Ti2Cr (I4/mmm)

The starting structure is a calculated one from the Open Quantum Materials Database.

r2SCAN: meta-GGA DFT (VASP), gave the structure
HSE06: hybrid DFT (VASP), at the r2SCAN geometry
PBEsol: plane-wave DFT (Quantum ESPRESSO), relaxed for itself
MACE-MPA-0: machine-learned potential, relaxed for itself

Computing times, on virtual CPUs of a shared Intel Xeon server
Method | k-points | One run
r2SCAN (VASP) | 13×13×13 | not given
r2SCAN (GPAW) | 13×13×13 | 4.4 min on 8 CPUs
PBEsol (Quantum ESPRESSO) | 13×13×13 | not given
TASK (VASP) | 13×13×13 | not given
SCAN (VASP) | 13×13×13 | not given
HSE06 (VASP) | 10×10×10 | not given
MACE-MPA-0 | n/a | under 1 s on 1 CPU
One run is the wall time to compute the 3-atom cell from scratch, at fixed geometry with those k-points, plus any analysis of its bands, orbitals and charges, which differs between methods. HSE06 (VASP) takes its exact exchange from every second k-point along each axis.

The properties listed below are for a state with no moment on Cr. The Fermi velocity is from interpolated bands, which at times puts it 10 to 20% too low. HSE06 tends to make a metal's bands too wide and its moments too large, so a GGA is often nearer to measurement. The density of states is a broadened average over interpolated bands, and can be 20% or more from the value at the Fermi level itself. The k-mesh alone can make changes of about 3% in the density of states, so its trend here is hardly resolved.

The crystal is tetragonal (I4/mmm). Its primitive cell in POSCAR format:
Ti2Cr
1.0
0 -3.0717 0
-3.0717 0 0
1.5358 -1.5358 -4.7992
Ti Cr
2 1
Direct
0.3539 0.6461 0.2923
0.6461 0.3539 0.7077
0 0 0

Property | r2SCAN | HSE06 | PBEsol | MACE-MPA-0
Formation energy (eV/atom) | 0.162 | n/a | 0.054 | 0.018
Volume per atom (Å³) | 15.09 | n/a | 14.57 | 14.78
Bulk modulus (GPa) | n/a | n/a | n/a | 101
Density of states at E_F (states/eV per atom) | 1.57 | 0.88 | 1.74 | n/a
Highest phonon at Γ (cm⁻¹) | n/a | n/a | 277 | 224
Mean Fermi velocity (10⁵ m/s) | 2.5 | 4.0 | 2.4 | n/a

It has no band gap in r2SCAN, and the states at the Fermi level are mainly Ti d and Cr d. It has none in HSE06 either. Local-orbital PBEsol in the program SIESTA disagrees on the bulk modulus, giving 146 GPa.

At 0 K, PBEsol finds no imaginary vibration at the zone centre. In r2SCAN it is unstable against its elements.